Computed properties of AgAlMn2O6 (P4/mmm)

This crystal was derived from AgAlTi2O6 (P4/mmm; itself made from PbZrO3 by substitution) by replacing Ti by Mn.

How was it computed?
Structure relaxed by PBE in the program GPAW. Relaxed separately: the machine-learned potential MACE-MPA-0.

Computing times, on virtual CPUs of a shared server
Method | k-points | One run
PBE (GPAW) | 8×8×4 | 2.6 min on 8 CPUs
MACE-MPA-0 | n/a | under 1 s on 1 CPU
One run is the wall time to compute the 10-atom cell from scratch, at fixed geometry with those k-points, plus any analysis of its bands, orbitals and charges, which differs between methods.

A machine-learned potential finds that this structure, once disturbed, distorts and gains at least 399 meV per atom. PBE often misses the gap of magnetic compounds like this one. The formation energy's elemental references include antiferromagnetic fcc Mn. The spins were started parallel, and another order may lie lower.

Where are the atoms?
The crystal is tetragonal (P4/mmm). Its primitive cell in extended XYZ format, in Å:
10
Lattice="3.7421 0 0 0 3.7421 0 0 0 7.4073" pbc="T T T"
O 0 0 0
O 0 1.871 5.974
O 1.871 0 5.974
O 0 0 3.704
O 0 1.871 1.433
O 1.871 0 1.433
Al 1.871 1.871 0
Mn 0 0 5.606
Mn 0 0 1.802
Ag 1.871 1.871 3.704

What does the calculation predict?
Method | Formation energy (eV/atom) | Spin moment per atom (μB) | Volume per atom (Å³)
PBE | −1.126 | 0.60 | 10.37
MACE-MPA-0 | n/a | n/a | 10.57

It has no band gap in PBE, and the states at the Fermi level are mainly Mn d and O p.

What is known of its stability?
At 0 K, MACE-MPA-0 finds it unstable, with imaginary vibration at the zone centre (down to 341i cm⁻¹).